Relaxed structures from a DFT study of Ru on W's site in WO3 (P21/c)

They can include metastable forms and reference structures, such as a clean host or a free molecule. Learned potentials proposed many of the starting structures, and made any amorphous part.

A periodic cell (O48RuW15, charge -4), relaxed in DD-RSH-CAM:
64
Lattice="0 -10.3897 0 10.5708 0 0.0118 5.0934 -5.1948 7.7434" pbc="T T T"
O 6.579 -3.844 0.02
O 3.954 -1.468 0.006
O 9.297 -1.482 0.013
O 7.761 -10.491 1.747
W 6.575 -9.107 1.655
W 1.286 -3.915 1.654
O 5.155 -10.264 1.773
Ru 1.281 -9.096 1.819
O 2.487 -5.29 1.755
O 10.423 -5.082 1.772
W 6.556 -3.903 1.789
O 2.575 -10.529 1.871
O 10.384 -10.368 1.859
O 7.76 -5.307 1.939
O 5.112 -5.072 1.921
O 2.749 -7.843 1.981
O 10.551 -7.672 1.969
O 7.98 -2.71 2.024
O 5.359 -2.476 2.03
O 7.957 -7.911 2.071
O 5.374 -7.678 2.096
O 2.693 -2.731 2.074
O 10.64 -2.538 2.107
W 3.873 -11.663 2.167
W 9.254 -11.665 2.163
W 3.905 -6.556 2.193
W 9.242 -6.532 2.175
O 6.506 -9.307 3.845
O 3.944 -11.521 3.926
O 9.105 -11.513 3.907
O 11.785 -9.152 3.871
O 3.781 -6.363 3.941
O 9.273 -6.375 3.93
O 11.791 -4.132 3.853
O 6.498 -3.979 3.955
W 6.452 -8.976 5.539
W 11.732 -3.786 5.545
O 10.24 -13.182 5.621
O 12.905 -12.841 5.624
W 11.749 -9.058 5.589
O 4.948 -7.995 5.621
O 7.625 -7.643 5.627
O 4.911 -13.159 5.746
O 7.661 -12.799 5.735
O 10.231 -8.006 5.745
W 6.461 -14.233 5.775
O 10.591 -10.59 5.849
O 12.902 -7.662 5.773
O 13.197 -10.279 5.861
O 5.28 -5.41 5.884
O 7.969 -5.104 5.869
W 9.073 -11.602 6.027
W 14.459 -11.622 6.025
O 5.326 -10.548 5.98
O 7.921 -10.218 5.973
W 9.179 -6.425 6.029
W 14.366 -6.411 6.033
O 10.632 -5.371 5.988
O 13.196 -5.048 5.984
O 6.441 -14.219 7.577
O 11.672 -14.055 7.675
O 9.159 -11.808 7.744
O 14.271 -11.795 7.746
O 6.393 -8.864 7.676
